Relaxed structures: WMoO6

Hydrostatic pressure was applied to WMoO6. The atoms and the lattice relaxed at each pressure.

WMoO6 (P4mm), at 3 GPa, relaxed in PBEsol (VASP) (doubtful):
{"group": "P4mm", "cell": {"a": 5.284, "c": 3.919}, "sites": [["Mo", "1b", 0.5, 0.5, 0.9268], ["O", "1a", 0, 0, 0.517], ["O", "1b", 0.5, 0.5, 0.4883], ["O", "4d", 0.251, 0.251, 0.0006], ["W", "1a", 0, 0, 0.0655]]}

WMoO6 (P4mm), at 6 GPa, relaxed in PBEsol (VASP) (doubtful):
{"group": "P4mm", "cell": {"a": 5.263, "c": 3.886}, "sites": [["Mo", "1b", 0.5, 0.5, 0.926], ["O", "1a", 0, 0, 0.5209], ["O", "1b", 0.5, 0.5, 0.484], ["O", "4d", 0.2511, 0.2511, 0.0008], ["W", "1a", 0, 0, 0.0657]]}

WMoO6 (P4mm), at 9 GPa, relaxed in PBEsol (VASP) (doubtful):
{"group": "P4mm", "cell": {"a": 5.242, "c": 3.861}, "sites": [["Mo", "1b", 0.5, 0.5, 0.9248], ["O", "1a", 0, 0, 0.5243], ["O", "1b", 0.5, 0.5, 0.4802], ["O", "4d", 0.2512, 0.2512, 0.001], ["W", "1a", 0, 0, 0.0666]]}
